Tetragonal TlNaCdSnS4 from first principles

This crystal was built from KNaCdSnS4 (I-4) by replacing K by Tl.

Structure relaxed by HSE06 in our DFT code. Relaxed separately: r2SCAN (our DFT code) and the hybrid revPBE0+SOC (our DFT code).

Computing times, on virtual CPUs of a shared AMD EPYC server
Method | k-points | One run
HSE06 (our DFT code) | 5×5×5 | 60 s on 4 CPUs
r2SCAN (our DFT code) | 5×5×5 | 51 s on 1 CPU
MS0 (VASP) | 5×5×5 | not given
SCAN (VASP) | 5×5×5 | not given
revPBE0+SOC (our DFT code) | 3×3×3 | 5.5 min on 2 CPUs
One run is the wall time to compute the 8-atom cell from scratch, at fixed geometry with those k-points, plus any analysis of its bands, orbitals and charges, which differs between methods. Semilocal runs correct the energies, forces and stresses of revPBE0+SOC (our DFT code) for a coarse k-mesh, and a single run's time leaves them out.

The formation energy's elemental references include the S8 molecule. revPBE0 is a global hybrid on revPBE. revPBE0 typically makes a semiconductor's gap 0.6 eV too wide.

The crystal is tetragonal (I-4). Its primitive cell in fractional coordinates:
a, b, c = 6.682, 6.682, 6.682 Å; α, β, γ = 117°, 117°, 95.29°
Na 0.25 0.75 0.5
S 0.5724 0.1663 0.0276
S 0.4552 0.4276 0.5939
S 0.1387 0.5448 0.9724
S 0.8337 0.8613 0.4061
Tl 0 0 0
Cd 0.75 0.25 0.5
Sn 0.5 0.5 0

Na has 4 S at 2.81 Å; Tl has 4 S at 3.21 Å; Cd has 4 S at 2.56 Å.

Property | HSE06 | r2SCAN | revPBE0+SOC
Band gap (eV) | 2.97 | 2.37 | 3.76
Formation energy (eV/atom) | −0.714 | −0.783 | n/a
Volume per atom (Å³) | 27.44 | 26.76 | 28.52
Harmonic-mean electron mass (m_e) | n/a | 0.562 | n/a
Harmonic-mean hole mass (m_e) | n/a | 1.98 | n/a
Highest TO phonon at Γ (cm⁻¹) | 354 | 350 | 350

In HSE06 the gap is indirect. LDA in the program GPAW disagrees on the harmonic-mean hole mass, giving 1.17 m_e. PBEsol in our DFT code disagrees on the harmonic-mean hole mass, giving 1.41 m_e.

At 0 K, HSE06 finds no imaginary vibration at the zone centre, though local-orbital vdW-DF-cx in the program SIESTA finds it unstable, with imaginary vibration at the zone centre (down to 35i cm⁻¹).